Crystal record: HfTi2Cu (P4/mmm)

This crystal was modelled from HfZr2Cu (P4/mmm) by replacing Zr by Ti.

Method
Structure relaxed by PBEsol in the program VASP. Also run on that structure: the hybrid HSE06 (VASP). Relaxed separately: the machine-learned potential PET-OMat-S and MS-PBEl (VASP).

Computing times, on virtual CPUs of a shared Intel Xeon server
Method | k-points | One run
PBEsol (VASP) | 11×11×5 | 52 s on 1 CPU
MS-PBEl (VASP) | 11×11×5 | 3.7 min on 2 CPUs
HSE06 (VASP) | 10×10×4 | 5.1 min on 12 CPUs
RPA@PBEsol (VASP) | n/a | 59 min on 16 CPUs
PET-OMat-S | n/a | under 1 s on 1 CPU
One run is the wall time to compute the 4-atom cell from scratch, at fixed geometry with those k-points, plus any analysis of its bands, orbitals and charges, which differs between methods. HSE06 (VASP) takes its exact exchange from every second k-point along each axis. The RPA's time for a cell covers about twenty starts of its program, on the primitive cell and several k-meshes, which count as one run.

The Fermi velocity is from interpolated bands, which at times puts it 10 to 20% too low. HSE06 tends to make a metal's bands too wide and its moments too large, so a GGA is often nearer to measurement. MS-PBEl is a meta-GGA “made simple”, meant for molecules on metals. The density of states is a broadened average over interpolated bands, and can be 20% or more from the value at the Fermi level itself.

Structure
The crystal is tetragonal (P4/mmm). Its primitive cell in POSCAR format:
HfTi2Cu
1.0
2.9846 0 0
0 2.9846 0
0 0 7.3852
Cu Ti Hf
1 2 1
Direct
0 0 0.5
0.5 0.5 0.2791
0.5 0.5 0.7209
0 0 0

Properties
Formation energy (eV/atom): PBEsol gives −0.036, PET-OMat-S gives −0.037, MS-PBEl gives −0.055
Volume per atom (Å³): PBEsol gives 16.45, PET-OMat-S gives 17.12, MS-PBEl gives 16.92
Bulk modulus (GPa): PBEsol gives 125, PET-OMat-S gives 111
Density of states at E_F (states/eV per atom): PBEsol gives 0.97, HSE06 gives 0.47, MS-PBEl gives 0.95
Shear modulus (GPa): PBEsol gives 53, PET-OMat-S gives 52
Debye temperature from elasticity (K): PBEsol gives 328, PET-OMat-S gives 327
Highest phonon at Γ (cm⁻¹): PBEsol gives 229, PET-OMat-S gives 222
Mean Fermi velocity (10⁵ m/s): PBEsol gives 2.2, HSE06 gives 3.2, MS-PBEl gives 2.2

It has no band gap in PBEsol, and the states at the Fermi level are mainly Ti d. It has none in HSE06 either.

Stability
At 0 K, PBEsol finds no imaginary vibration at the zone centre. The RPA's numerical error is about 5 meV per atom in a crystal with a clear gap and 15 in one without (40 in a magnetic metal), or at times three times that, so it doesn't resolve smaller differences. In RPA@PBEsol (VASP), at the PBEsol geometry and so with some strain energy, this crystal's formation energy from the elements is −0.031 eV/atom.